Relaxed structures: VW8Mo4

Films of VW8Mo4 were cut with (0001) or (10-11) faces. Each has the bulk's composition, and bare surfaces. Indices refer to the conventional cell of the ordered crystal (R-3m). The in-plane lattice was held at the bulk's, and all atoms relaxed.

VW8Mo4 (R-3m), relaxed in PBEsol:
{"group": "R-3m", "cell": {"a": 4.43, "c": 35.241}, "sites": [["Mo", "6c", 0, 0, 0.1537], ["Mo", "6c", 0, 0, 0.3838], ["V", "3a", 0, 0, 0], ["W", "6c", 0, 0, 0.076], ["W", "6c", 0, 0, 0.2311], ["W", "6c", 0, 0, 0.3083], ["W", "6c", 0, 0, 0.4612]]}

The (0001) surface of VW8Mo4 (R-3m), 11.7 Å film, relaxed in r2SCAN:
13
Lattice="4.4559 0 0 -2.228 3.8589 0 0 0 23.8354" pbc="T T F"
Mo 0 2.573 6.711
W 2.228 1.286 7.476
W 0 0 8.24
W 0 2.573 9.214
Mo 2.228 1.286 10.123
W 0 0 11.014
V 0 2.573 11.918
W 2.228 1.286 12.821
Mo 0 0 13.712
W 0 2.573 14.621
W 2.228 1.286 15.595
W 0 0 16.36
Mo 0 2.573 17.125

The (0001) surface of VW8Mo4 (R-3m), 11.7 Å film, relaxed in PBEsol:
13
Lattice="4.4304 0 0 -2.2152 3.8368 0 0 0 23.8354" pbc="T T F"
Mo 0 2.558 6.741
W 2.215 1.279 7.493
W 0 0 8.248
W 0 2.558 9.24
Mo 2.215 1.279 10.133
W 0 0 11.018
V 0 2.558 11.918
W 2.215 1.279 12.818
Mo 0 0 13.702
W 0 2.558 14.596
W 2.215 1.279 15.588
W 0 0 16.342
Mo 0 2.558 17.095

The (10-11) surface of VW8Mo4 (R-3m), 11.4 Å film, relaxed in r2SCAN:
39
Lattice="4.4559 0 0 -2.228 11.873 0 0 0 24.1471" pbc="T T F"
W 2.228 7.206 6.715
Mo 2.228 9.857 6.934
W 0 0.642 7.267
W 0 3.33 7.47
Mo 0 6.09 7.696
W 0 8.8 7.937
V 0 11.476 8.275
W 2.228 2.255 8.507
Mo 2.228 4.952 8.703
W 2.228 7.703 9.142
W 2.228 10.413 9.424
Mo 0 1.198 9.708
W 0 3.924 9.951
W 0 6.648 10.274
Mo 0 9.378 10.602
W 2.228 0.175 10.891
W 2.228 2.902 11.164
Mo 2.228 5.605 11.475
W 2.228 8.34 11.787
V 2.228 11.038 12.074
W 0 1.864 12.36
Mo 0 4.598 12.672
W 0 7.302 12.983
W 0 10.029 13.256
Mo 2.228 0.826 13.545
W 2.228 3.556 13.873
W 2.228 6.28 14.196
Mo 2.228 9.006 14.439
W 2.228 11.663 14.724
W 0 2.5 15.006
Mo 0 5.252 15.445
W 0 7.949 15.64
V 0 10.6 15.872
W 2.228 1.404 16.21
Mo 2.228 4.114 16.451
W 2.228 6.874 16.677
W 2.228 9.562 16.88
Mo 0 0.347 17.213
W 0 2.998 17.432

The (10-11) surface of VW8Mo4 (R-3m), 11.4 Å film, relaxed in PBEsol:
39
Lattice="4.4304 0 0 -2.2152 11.8167 0 0 0 24.1471" pbc="T T F"
W 2.215 7.171 6.741
Mo 2.215 9.808 6.967
W 0 0.634 7.291
W 0 3.315 7.495
Mo 0 6.056 7.719
W 0 8.756 7.955
V 0 11.421 8.295
W 2.215 2.243 8.525
Mo 2.215 4.93 8.714
W 2.215 7.668 9.164
W 2.215 10.366 9.445
Mo 0 1.195 9.723
W 0 3.908 9.968
W 0 6.615 10.288
Mo 0 9.331 10.611
W 2.215 0.173 10.897
W 2.215 2.89 11.168
Mo 2.215 5.577 11.477
W 2.215 8.303 11.791
V 2.215 10.986 12.074
W 0 1.853 12.356
Mo 0 4.578 12.671
W 0 7.266 12.979
W 0 9.982 13.25
Mo 2.215 0.824 13.536
W 2.215 3.54 13.859
W 2.215 6.247 14.179
Mo 2.215 8.96 14.424
W 2.215 11.606 14.703
W 0 2.487 14.983
Mo 0 5.226 15.433
W 0 7.913 15.622
V 0 10.55 15.852
W 2.215 1.399 16.192
Mo 2.215 4.099 16.429
W 2.215 6.84 16.652
W 2.215 9.522 16.856
Mo 0 0.347 17.18
W 0 2.984 17.406
